Relaxed structures: Ti3Sn

In Ti3Sn, every Ti atom was replaced by Sc or Hf. Each began in the structure of Ti3Sn, and the atoms and the lattice relaxed within its symmetry.

Ti3Sn (Pm-3m), relaxed in LDA (VASP):
{"group": "Pm-3m", "cell": {"a": 4.068}, "sites": [["Sn", "1a", 0, 0, 0], ["Ti", "3c", 0, 0.5, 0.5]]}

Ti3Sn (Pm-3m), relaxed in OFR2 (VASP):
{"group": "Pm-3m", "cell": {"a": 4.13}, "sites": [["Sn", "1a", 0, 0, 0], ["Ti", "3c", 0, 0.5, 0.5]]}

Ti3Sn (Pm-3m), relaxed in SCAN (GPAW):
{"group": "Pm-3m", "cell": {"a": 4.14}, "sites": [["Sn", "1a", 0, 0, 0], ["Ti", "3c", 0, 0.5, 0.5]]}

Ti3Sn (Pm-3m), relaxed in HSE06 (VASP):
{"group": "Pm-3m", "cell": {"a": 4.141}, "sites": [["Sn", "1a", 0, 0, 0], ["Ti", "3c", 0, 0.5, 0.5]]}

Ti3Sn (Pm-3m), relaxed in vdW-DF-C09 (SIESTA):
{"group": "Pm-3m", "cell": {"a": 4.127}, "sites": [["Sn", "1a", 0, 0, 0], ["Ti", "3c", 0, 0.5, 0.5]]}

Sc3Sn (Pm-3m), relaxed in OFR2 (VASP):
{"group": "Pm-3m", "cell": {"a": 4.48}, "sites": [["Sc", "3c", 0, 0.5, 0.5], ["Sn", "1a", 0, 0, 0]]}

Sc3Sn (Pm-3m), relaxed in vdW-DF-C09 (SIESTA):
{"group": "Pm-3m", "cell": {"a": 4.456}, "sites": [["Sc", "3c", 0, 0.5, 0.5], ["Sn", "1a", 0, 0, 0]]}

Hf3Sn (Pm-3m), relaxed in LDA (VASP):
{"group": "Pm-3m", "cell": {"a": 4.33}, "sites": [["Hf", "3c", 0, 0.5, 0.5], ["Sn", "1a", 0, 0, 0]]}

Hf3Sn (Pm-3m), relaxed in OFR2 (VASP):
{"group": "Pm-3m", "cell": {"a": 4.381}, "sites": [["Hf", "3c", 0, 0.5, 0.5], ["Sn", "1a", 0, 0, 0]]}

Hf3Sn (Pm-3m), relaxed in vdW-DF-C09 (SIESTA):
{"group": "Pm-3m", "cell": {"a": 4.391}, "sites": [["Hf", "3c", 0, 0.5, 0.5], ["Sn", "1a", 0, 0, 0]]}

Sc3Sn (Pm-3m), held on the lattice of Ti3Sn, relaxed in r2SCAN (VASP):
{"group": "Pm-3m", "cell": {"a": 4.157}, "sites": [["Sc", "3c", 0, 0.5, 0.5], ["Sn", "1a", 0, 0, 0]]}

Sc3Sn (Pm-3m), held on the lattice of Ti3Sn, relaxed in PBEsol (Quantum ESPRESSO):
{"group": "Pm-3m", "cell": {"a": 4.112}, "sites": [["Sc", "3c", 0, 0.5, 0.5], ["Sn", "1a", 0, 0, 0]]}

Sc3Sn (Pm-3m), held on the lattice of Ti3Sn, relaxed in LDA (VASP):
{"group": "Pm-3m", "cell": {"a": 4.068}, "sites": [["Sc", "3c", 0, 0.5, 0.5], ["Sn", "1a", 0, 0, 0]]}

Sc3Sn (Pm-3m), held on the lattice of Ti3Sn, relaxed in OFR2 (VASP):
{"group": "Pm-3m", "cell": {"a": 4.13}, "sites": [["Sc", "3c", 0, 0.5, 0.5], ["Sn", "1a", 0, 0, 0]]}

Sc3Sn (Pm-3m), held on the lattice of Ti3Sn, relaxed in SCAN (GPAW):
{"group": "Pm-3m", "cell": {"a": 4.14}, "sites": [["Sc", "3c", 0, 0.5, 0.5], ["Sn", "1a", 0, 0, 0]]}

Sc3Sn (Pm-3m), held on the lattice of Ti3Sn, relaxed in HSE06 (VASP):
{"group": "Pm-3m", "cell": {"a": 4.141}, "sites": [["Sc", "3c", 0, 0.5, 0.5], ["Sn", "1a", 0, 0, 0]]}

Sc3Sn (Pm-3m), held on the lattice of Ti3Sn, relaxed in vdW-DF-C09 (SIESTA):
{"group": "Pm-3m", "cell": {"a": 4.127}, "sites": [["Sc", "3c", 0, 0.5, 0.5], ["Sn", "1a", 0, 0, 0]]}
